Relaxed structures: Ca4Mg

Films of Ca4Mg with (110) faces were cut to different thicknesses. Each has the bulk's composition, and bare surfaces. The in-plane lattice was held at the bulk's, and all atoms relaxed.

The (110) surface of Ca4Mg (P-421c), 5.0 Å film, relaxed in r2SCAN:
10
Lattice="7.7888 0 0 0 10.1087 0 0 0 16.9497" pbc="T T F"
Ca 2.676 7.111 6.959
Ca 6.57 8.052 6.959
Ca 1.104 1.379 7.139
Ca 4.999 3.675 7.139
Mg 4.124 0 8.475
Mg 0.229 5.054 8.475
Ca 4.999 6.434 9.81
Ca 1.104 8.729 9.81
Ca 6.57 2.057 9.991
Ca 2.676 2.998 9.991

The (110) surface of Ca4Mg (P-421c), 5.0 Å film, relaxed in PBEsol:
10
Lattice="7.6819 0 0 0 9.9486 0 0 0 16.9497" pbc="T T F"
Ca 2.649 7.031 6.972
Ca 6.49 7.892 6.972
Ca 1.071 1.352 7.153
Ca 4.912 3.622 7.153
Mg 4.083 0 8.475
Mg 0.242 4.974 8.475
Ca 4.912 6.326 9.797
Ca 1.071 8.597 9.797
Ca 6.49 2.057 9.977
Ca 2.649 2.918 9.977

The (110) surface of Ca4Mg (P-421c), 9.9 Å film, relaxed in r2SCAN:
20
Lattice="7.7888 0 0 0 10.1087 0 0 0 21.924" pbc="T T F"
Ca 1.078 1.373 6.593
Ca 4.973 3.681 6.593
Ca 2.721 7.004 7.833
Ca 6.616 8.159 7.833
Mg 3.925 0.218 8.166
Mg 0.031 4.836 8.166
Ca 6.58 1.962 9.327
Ca 2.686 3.093 9.327
Ca 5.167 5.737 10.466
Ca 1.273 9.426 10.466
Ca 1.273 5.737 11.458
Ca 5.167 9.426 11.458
Ca 2.686 1.962 12.597
Ca 6.58 3.093 12.597
Mg 0.031 0.218 13.758
Mg 3.925 4.836 13.758
Ca 6.616 7.004 14.091
Ca 2.721 8.159 14.091
Ca 4.973 1.373 15.331
Ca 1.078 3.681 15.331

The (110) surface of Ca4Mg (P-421c), 9.9 Å film, relaxed in PBEsol:
20
Lattice="7.6819 0 0 0 9.9486 0 0 0 21.924" pbc="T T F"
Ca 1.035 1.382 6.628
Ca 4.876 3.593 6.628
Ca 2.709 6.878 7.914
Ca 6.55 8.045 7.914
Mg 3.868 0.219 8.171
Mg 0.027 4.755 8.171
Ca 6.488 1.94 9.337
Ca 2.647 3.034 9.337
Ca 5.104 5.631 10.488
Ca 1.263 9.292 10.488
Ca 1.263 5.631 11.436
Ca 5.104 9.292 11.436
Ca 2.647 1.94 12.587
Ca 6.488 3.034 12.587
Mg 0.027 0.219 13.753
Mg 3.868 4.755 13.753
Ca 6.55 6.878 14.01
Ca 2.709 8.045 14.01
Ca 4.876 1.382 15.296
Ca 1.035 3.593 15.296

The (110) surface of Ca4Mg (P-421c), 14.9 Å film, relaxed in r2SCAN:
30
Lattice="7.7888 0 0 0 10.1087 0 0 0 26.8983" pbc="T T F"
Ca 1.085 1.013 6.879
Ca 4.979 4.041 6.879
Mg 4.921 0.491 7.665
Mg 1.027 4.564 7.665
Ca 2.918 7.6 7.797
Ca 6.812 7.563 7.797
Ca 6.917 2.481 9.646
Ca 3.023 2.573 9.646
Ca 4.771 5.727 10.449
Ca 0.877 9.437 10.449
Ca 0.881 5.63 11.016
Ca 4.775 9.533 11.016
Ca 2.175 1.947 13.125
Ca 6.069 3.107 13.125
Mg 7.187 0 13.449
Mg 3.293 5.054 13.449
Ca 6.069 7.002 13.773
Ca 2.175 8.161 13.773
Ca 4.775 0.576 15.882
Ca 0.881 4.479 15.882
Ca 0.877 0.672 16.449
Ca 4.771 4.382 16.449
Ca 3.023 7.536 17.252
Ca 6.917 7.628 17.252
Ca 2.918 2.509 19.101
Ca 6.812 2.546 19.101
Mg 1.027 5.545 19.233
Mg 4.921 9.618 19.233
Ca 4.979 6.068 20.019
Ca 1.085 9.096 20.019

The (110) surface of Ca4Mg (P-421c), 14.9 Å film, relaxed in PBEsol:
30
Lattice="7.6819 0 0 0 9.9486 0 0 0 26.8983" pbc="T T F"
Ca 1.058 0.98 6.997
Ca 4.899 3.994 6.997
Mg 4.847 0.49 7.756
Mg 1.006 4.485 7.756
Ca 6.722 7.448 7.916
Ca 2.881 7.475 7.916
Ca 6.817 2.443 9.721
Ca 2.976 2.531 9.721
Ca 4.72 5.618 10.496
Ca 0.879 9.305 10.496
Ca 0.871 5.56 11.038
Ca 4.712 9.363 11.038
Ca 2.154 1.902 13.147
Ca 5.995 3.073 13.147
Mg 7.076 0 13.449
Mg 3.235 4.974 13.449
Ca 5.995 6.876 13.751
Ca 2.154 8.047 13.751
Ca 4.712 0.586 15.86
Ca 0.871 4.388 15.86
Ca 0.879 0.644 16.402
Ca 4.72 4.331 16.402
Ca 2.976 7.418 17.177
Ca 6.817 7.505 17.177
Ca 2.881 2.474 18.983
Ca 6.722 2.501 18.983
Mg 1.006 5.464 19.143
Mg 4.847 9.459 19.143
Ca 4.899 5.954 19.902
Ca 1.058 8.968 19.902

The (110) surface of Ca4Mg (P-421c), 19.9 Å film, relaxed in r2SCAN:
40
Lattice="7.7888 0 0 0 10.1087 0 0 0 31.8726" pbc="T T F"
Ca 1.036 1.369 6.76
Ca 4.931 3.686 6.76
Ca 2.798 7.086 7.747
Ca 6.692 8.077 7.747
Mg 4.099 0.311 8.015
Mg 0.204 4.744 8.015
Ca 6.628 2.054 9.616
Ca 2.733 3 9.616
Ca 5.261 5.651 10.227
Ca 1.367 9.512 10.227
Ca 1.097 5.903 11.212
Ca 4.991 9.26 11.212
Ca 2.689 1.897 13.005
Ca 6.583 3.157 13.005
Mg 7.668 0 13.169
Mg 3.773 5.054 13.169
Ca 6.481 7.108 14.039
Ca 2.586 8.055 14.039
Ca 5.083 0.577 15.531
Ca 1.189 4.477 15.531
Ca 1.189 0.577 16.342
Ca 5.083 4.477 16.342
Ca 2.586 7.108 17.833
Ca 6.481 8.055 17.833
Mg 3.773 0 18.703
Mg 7.668 5.054 18.703
Ca 6.583 1.897 18.868
Ca 2.689 3.157 18.868
Ca 4.991 5.903 20.661
Ca 1.097 9.26 20.661
Ca 1.367 5.651 21.646
Ca 5.261 9.512 21.646
Ca 2.733 2.054 22.257
Ca 6.628 3 22.257
Mg 0.204 0.311 23.857
Mg 4.099 4.744 23.857
Ca 6.692 7.086 24.126
Ca 2.798 8.077 24.126
Ca 4.931 1.369 25.113
Ca 1.036 3.686 25.113

The (110) surface of Ca4Mg (P-421c), 19.9 Å film, relaxed in PBEsol:
40
Lattice="7.6819 0 0 0 9.9486 0 0 0 31.8726" pbc="T T F"
Ca 1.003 1.342 6.898
Ca 4.844 3.632 6.898
Ca 2.785 6.979 7.896
Ca 6.626 7.943 7.896
Mg 4.053 0.316 8.121
Mg 0.212 4.658 8.121
Ca 6.53 2.015 9.721
Ca 2.689 2.959 9.721
Ca 5.208 5.524 10.299
Ca 1.367 9.399 10.299
Ca 1.072 5.856 11.26
Ca 4.913 9.067 11.26
Ca 2.663 1.844 13.064
Ca 6.503 3.13 13.064
Mg 3.702 4.975 13.192
Mg 7.543 9.948 13.192
Ca 6.382 6.987 14.065
Ca 2.541 7.936 14.065
Ca 5.011 0.564 15.545
Ca 1.17 4.41 15.545
Ca 1.17 0.564 16.328
Ca 5.011 4.41 16.328
Ca 2.541 6.987 17.808
Ca 6.382 7.936 17.808
Mg 7.543 4.975 18.681
Mg 3.702 9.948 18.681
Ca 6.503 1.844 18.809
Ca 2.663 3.13 18.809
Ca 4.913 5.856 20.613
Ca 1.072 9.067 20.613
Ca 1.367 5.524 21.573
Ca 5.208 9.399 21.573
Ca 2.689 2.015 22.152
Ca 6.53 2.959 22.152
Mg 0.212 0.316 23.752
Mg 4.053 4.658 23.752
Ca 6.626 6.979 23.977
Ca 2.785 7.943 23.977
Ca 4.844 1.342 24.975
Ca 1.003 3.632 24.975
